Relaxed structures: CoCuSi4

In strained CoCuSi4, one Si atom in 16 (10-fold site) was replaced by Ge or As. All runs used one cell of 24 atoms, in which the atoms and the lattice normal to the strained plane relaxed.

CoCuSi4 (R-3m), under +4.5% of biaxial strain in the (0001) plane ({111} on the underlying cubic axes), relaxed in PBEsol (VASP):
{"group": "R-3m", "cell": {"a": 4.026, "c": 18.166}, "sites": [["Co", "3a", 0, 0, 0], ["Cu", "3b", 0, 0, 0.5], ["Si", "6c", 0, 0, 0.1246], ["Si", "6c", 0, 0, 0.3674]]}

CoCuSi4 (R-3m), under +4.5% of biaxial strain in the (0001) plane ({111} on the underlying cubic axes), relaxed in PBE (CP2K):
{"group": "R-3m", "cell": {"a": 4.026, "c": 18.553}, "sites": [["Co", "3a", 0, 0, 0], ["Cu", "3b", 0, 0, 0.5], ["Si", "6c", 0, 0, 0.1233], ["Si", "6c", 0, 0, 0.3679]]}

Ge substituting for Si (10-fold site) in CoCuSi4 (R-3m), under +4.5% of biaxial strain in the (0001) plane ({111} on the underlying cubic axes), 1 in 16, relaxed in PBEsol (VASP):
{"group": "R3m", "cell": {"a": 8.053, "c": 18.245}, "sites": [["Co", "3a", 0, 0, 0.5003], ["Co", "9b", 0.1701, 0.3402, 0.8329], ["Cu", "3a", 0, 0, 0.0016], ["Cu", "9b", 0.167, 0.3341, 0.3334], ["Ge", "3a", 0, 0, 0.8679], ["Si", "3a", 0, 0, 0.1327], ["Si", "3a", 0, 0, 0.3757], ["Si", "3a", 0, 0, 0.6244], ["Si", "9b", 0.0005, 0.5002, 0.8676], ["Si", "9b", 0.004, 0.502, 0.1318], ["Si", "9b", 0.1672, 0.3344, 0.709], ["Si", "9b", 0.1686, 0.3372, 0.9578]]}

Ge substituting for Si (10-fold site) in CoCuSi4 (R-3m), under +4.5% of biaxial strain in the (0001) plane ({111} on the underlying cubic axes), 1 in 16, relaxed in PBE (CP2K):
{"group": "R3m", "cell": {"a": 8.053, "c": 18.665}, "sites": [["Co", "3a", 0, 0, 0.4992], ["Co", "9b", 0.1702, 0.3404, 0.8331], ["Cu", "3a", 0, 0, 0.0022], ["Cu", "9b", 0.168, 0.3359, 0.3332], ["Ge", "3a", 0, 0, 0.8694], ["Si", "3a", 0, 0, 0.1325], ["Si", "3a", 0, 0, 0.376], ["Si", "3a", 0, 0, 0.622], ["Si", "9b", 0.0038, 0.5019, 0.1309], ["Si", "9b", 0.1667, 0.3335, 0.2013], ["Si", "9b", 0.1672, 0.3344, 0.7107], ["Si", "9b", 0.169, 0.338, 0.9569]]}

As substituting for Si (10-fold site) in CoCuSi4 (R-3m), under +4.5% of biaxial strain in the (0001) plane ({111} on the underlying cubic axes), 1 in 16, relaxed in PBEsol (VASP):
{"group": "R3m", "cell": {"a": 8.053, "c": 18.249}, "sites": [["As", "3a", 0, 0, 0.8679], ["Co", "3a", 0, 0, 0.4993], ["Co", "9b", 0.1711, 0.3421, 0.8331], ["Cu", "3a", 0, 0, 0.0014], ["Cu", "9b", 0.1682, 0.3365, 0.3337], ["Si", "3a", 0, 0, 0.1326], ["Si", "3a", 0, 0, 0.3746], ["Si", "3a", 0, 0, 0.6234], ["Si", "9b", 0, 0.5, 0.8677], ["Si", "9b", 0.007, 0.5035, 0.1314], ["Si", "9b", 0.1683, 0.3366, 0.7091], ["Si", "9b", 0.1712, 0.3424, 0.9586]]}

As substituting for Si (10-fold site) in CoCuSi4 (R-3m), under +4.5% of biaxial strain in the (0001) plane ({111} on the underlying cubic axes), 1 in 16, relaxed in PBE (CP2K):
{"group": "R3m", "cell": {"a": 8.053, "c": 18.664}, "sites": [["As", "3a", 0, 0, 0.8699], ["Co", "3a", 0, 0, 0.4965], ["Co", "9b", 0.1709, 0.3419, 0.834], ["Cu", "3a", 0, 0, 0.0027], ["Cu", "9b", 0.1701, 0.3403, 0.3334], ["Si", "3a", 0, 0, 0.1333], ["Si", "3a", 0, 0, 0.3733], ["Si", "3a", 0, 0, 0.6195], ["Si", "9b", 0.0051, 0.5025, 0.1303], ["Si", "9b", 0.1675, 0.3351, 0.2011], ["Si", "9b", 0.1683, 0.3367, 0.7112], ["Si", "9b", 0.1714, 0.3428, 0.9583]]}
